Relaxed structures: Hf3ZrTi2N6

One point defect at a time was put into Hf3ZrTi2N6: N vacancy (next to 2 Hf and 4 Ti); Zr-on-Ti antisite. The perfect cell has 48 atoms. Its lattice was held, and the atoms relaxed.

Hf3ZrTi2N6 (P4/mmm), relaxed in PBEsol:
{"group": "P4/mmm", "cell": {"a": 3.132, "c": 13.305}, "sites": [["Hf", "1b", 0, 0, 0.5], ["Hf", "2g", 0, 0, 0.1738], ["N", "1a", 0, 0, 0], ["N", "1d", 0.5, 0.5, 0.5], ["N", "2g", 0, 0, 0.336], ["N", "2h", 0.5, 0.5, 0.1732], ["Ti", "2h", 0.5, 0.5, 0.3362], ["Zr", "1c", 0.5, 0.5, 0]]}

A neutral N vacancy (next to 2 Hf and 4 Ti) in Hf3ZrTi2N6 (P4/mmm), 48-atom cell, relaxed in r2SCAN:
{"group": "I4mm", "cell": {"a": 6.302, "c": 26.784}, "sites": [["Hf", "2a", 0, 0, 0.0854], ["Hf", "2a", 0, 0, 0.251], ["Hf", "2a", 0, 0, 0.4125], ["Hf", "2a", 0, 0, 0.5862], ["Hf", "2a", 0, 0, 0.7513], ["Hf", "2a", 0, 0, 0.9127], ["Hf", "4b", 0, 0.5, 0.0881], ["Hf", "4b", 0, 0.5, 0.2495], ["Hf", "4b", 0, 0.5, 0.4123], ["N", "2a", 0, 0, 0.0005], ["N", "2a", 0, 0, 0.3311], ["N", "2a", 0, 0, 0.499], ["N", "2a", 0, 0, 0.6684], ["N", "2a", 0, 0, 0.8327], ["N", "4b", 0, 0.5, 0.0001], ["N", "4b", 0, 0.5, 0.1683], ["N", "4b", 0, 0.5, 0.3316], ["N", "8c", 0.2498, 0.2498, 0.587], ["N", "8c", 0.2499, 0.2499, 0.7496], ["N", "8c", 0.25, 0.25, 0.4137], ["Ti", "8c", 0.2386, 0.2386, 0.6679], ["Ti", "8c", 0.2441, 0.2441, 0.3314], ["Zr", "8c", 0.2488, 0.2488, 0.0007]]}

A neutral N vacancy (next to 2 Hf and 4 Ti) in Hf3ZrTi2N6 (P4/mmm), 48-atom cell, relaxed in PBEsol:
{"group": "I4mm", "cell": {"a": 6.264, "c": 26.611}, "sites": [["Hf", "2a", 0, 0, 0.0848], ["Hf", "2a", 0, 0, 0.2512], ["Hf", "2a", 0, 0, 0.4128], ["Hf", "2a", 0, 0, 0.5857], ["Hf", "2a", 0, 0, 0.7513], ["Hf", "2a", 0, 0, 0.9135], ["Hf", "4b", 0, 0.5, 0.0876], ["Hf", "4b", 0, 0.5, 0.2495], ["Hf", "4b", 0, 0.5, 0.4128], ["N", "2a", 0, 0, 0.0007], ["N", "2a", 0, 0, 0.3312], ["N", "2a", 0, 0, 0.4991], ["N", "2a", 0, 0, 0.6682], ["N", "2a", 0, 0, 0.8329], ["N", "4b", 0, 0.5, 0.0002], ["N", "4b", 0, 0.5, 0.1681], ["N", "4b", 0, 0.5, 0.3317], ["N", "8c", 0.2496, 0.2496, 0.2495], ["N", "8c", 0.2496, 0.2496, 0.0871], ["N", "8c", 0.2499, 0.2499, 0.4135], ["Ti", "8c", 0.2363, 0.2363, 0.668], ["Ti", "8c", 0.246, 0.246, 0.3314], ["Zr", "8c", 0.2492, 0.2492, 0.0005]]}

A neutral Zr-on-Ti antisite in Hf3ZrTi2N6 (P4/mmm), 48-atom cell, relaxed in r2SCAN:
{"group": "I4mm", "cell": {"a": 6.302, "c": 26.784}, "sites": [["Hf", "8c", 0.2485, 0.2485, 0.001], ["Hf", "8c", 0.2486, 0.2486, 0.8363], ["Hf", "8c", 0.25, 0.25, 0.1628], ["N", "2a", 0, 0, 0.0002], ["N", "2a", 0, 0, 0.1634], ["N", "2a", 0, 0, 0.3342], ["N", "2a", 0, 0, 0.5023], ["N", "2a", 0, 0, 0.6637], ["N", "2a", 0, 0, 0.8363], ["N", "4b", 0, 0.5, 0.0004], ["N", "4b", 0, 0.5, 0.1635], ["N", "4b", 0, 0.5, 0.336], ["N", "8c", 0.2445, 0.2445, 0.9181], ["N", "8c", 0.25, 0.25, 0.2496], ["N", "8c", 0.25, 0.25, 0.5822], ["Ti", "2a", 0, 0, 0.0823], ["Ti", "2a", 0, 0, 0.5822], ["Ti", "2a", 0, 0, 0.9179], ["Ti", "4b", 0, 0.5, 0.0824], ["Ti", "4b", 0, 0.5, 0.4179], ["Zr", "2a", 0, 0, 0.2496], ["Zr", "2a", 0, 0, 0.4181], ["Zr", "2a", 0, 0, 0.7499], ["Zr", "4b", 0, 0.5, 0.2496]]}

A neutral Zr-on-Ti antisite in Hf3ZrTi2N6 (P4/mmm), 48-atom cell, relaxed in PBEsol:
{"group": "I4mm", "cell": {"a": 6.264, "c": 26.611}, "sites": [["Hf", "8c", 0.2487, 0.2487, 0.0009], ["Hf", "8c", 0.2487, 0.2487, 0.836], ["Hf", "8c", 0.25, 0.25, 0.1632], ["N", "2a", 0, 0, 0.0002], ["N", "2a", 0, 0, 0.1632], ["N", "2a", 0, 0, 0.3341], ["N", "2a", 0, 0, 0.5025], ["N", "2a", 0, 0, 0.6636], ["N", "2a", 0, 0, 0.8364], ["N", "4b", 0, 0.5, 0.0004], ["N", "4b", 0, 0.5, 0.1634], ["N", "4b", 0, 0.5, 0.3362], ["N", "8c", 0.2442, 0.2442, 0.918], ["N", "8c", 0.25, 0.25, 0.0824], ["N", "8c", 0.25, 0.25, 0.2497], ["Ti", "2a", 0, 0, 0.0822], ["Ti", "2a", 0, 0, 0.5823], ["Ti", "2a", 0, 0, 0.918], ["Ti", "4b", 0, 0.5, 0.0823], ["Ti", "4b", 0, 0.5, 0.418], ["Zr", "2a", 0, 0, 0.2495], ["Zr", "2a", 0, 0, 0.4182], ["Zr", "2a", 0, 0, 0.7498], ["Zr", "4b", 0, 0.5, 0.2496]]}
